Al5GaAs2Sb4 (C2)

Al5GaAs2Sb4 was modelled from In3AsSb2 (I-4m2; itself made from InSb by substitution) by replacing In by Ga, then replacing 83.3% of the Ga by Al in an ordered pattern.

GPAW relaxed the cell in LDA, with GPAW's LDA PAW data sets, plane waves to 550 eV, Gaussian smearing of 0.02 eV. A copy was also relaxed with the machine-learned potential PET-OMat-S.

Computing times, on virtual CPUs of a shared server
Method | k-points | One run
LDA (GPAW) | 5×5×5 | 4.5 min on 6 CPUs
PET-OMat-S | n/a | under 1 s on 1 CPU
One run is the wall time to compute the 12-atom cell from scratch, at fixed geometry with those k-points, plus any analysis of its bands, orbitals and charges, which differs between methods.

The crystal is monoclinic (C2). Its primitive cell in extended XYZ format, in Å:
12
Lattice="-4.2034 4.1992 0 -4.2034 -4.1992 0 -2.1017 -2.0996 8.9108" pbc="T T T"
As -6.296 0 4.453
As -2.111 0 4.453
Al -2.102 -2.1 8.905
Al -4.203 0 0.001
Al -4.203 -4.199 5.775
Al -6.305 -2.1 3.118
Al -2.102 -2.1 3.119
Ga -4.203 0 5.826
Sb -4.205 2.103 1.559
Sb -4.202 -2.103 1.559
Sb -8.405 -2.092 7.349
Sb -4.205 -2.107 7.349

Ga has 2 As at 2.50 and 2 Sb at 2.60 Å.

Property | LDA | PET-OMat-S
Band gap (eV) | 0.84 | n/a
Formation energy (eV/atom) | −0.221 | −0.220
Volume per atom (Å³) | 26.21 | 27.92
Bulk modulus (GPa) | n/a | 52

In LDA the gap is direct in this ordered cell; the valence edge is mainly Sb p.

At 0 K, PET-OMat-S finds no imaginary vibration in a supercell of 48 atoms. Its LDA energy of mixing from Ga3AsSb2 and Al3AsSb2 in the I-4m2 structure is +6 meV/atom.